Relaxed structures: Pb2TiSnO6

In Pb2TiSnO6, every Ti atom was replaced by Zr, Nb or Hf. Each began in the structure of Pb2TiSnO6, and the atoms and the lattice relaxed within its symmetry.

Pb2HfSnO6 (Pmm2), unstable to distortion according to a learned potential, relaxed in PBEsol (VASP):
{"group": "Pmm2", "cell": {"a": 4.097, "b": 8.147, "c": 4.155}, "sites": [["Hf", "1d", 0.5, 0.5, 0.5534], ["O", "1a", 0, 0, 0.4889], ["O", "1b", 0, 0.5, 0.4942], ["O", "1c", 0.5, 0, 0.0337], ["O", "1d", 0.5, 0.5, 0.0317], ["O", "2h", 0.5, 0.2489, 0.4996], ["Pb", "2g", 0, 0.2484, 0.1153], ["Sn", "1c", 0.5, 0, 0.5485]]}

Pb2ZrSnO6 (Pmm2), held on the lattice of Pb2TiSnO6, relaxed in PBEsol (VASP):
{"group": "Pmm2", "cell": {"a": 3.998, "b": 7.935, "c": 4.145}, "sites": [["O", "1a", 0, 0, 0.4905], ["O", "1b", 0, 0.5, 0.4812], ["O", "1c", 0.5, 0, 0.0372], ["O", "1d", 0.5, 0.5, 0.0403], ["O", "2h", 0.5, 0.2473, 0.497], ["Pb", "2g", 0, 0.2474, 0.1069], ["Sn", "1c", 0.5, 0, 0.5559], ["Zr", "1d", 0.5, 0.5, 0.5674]]}
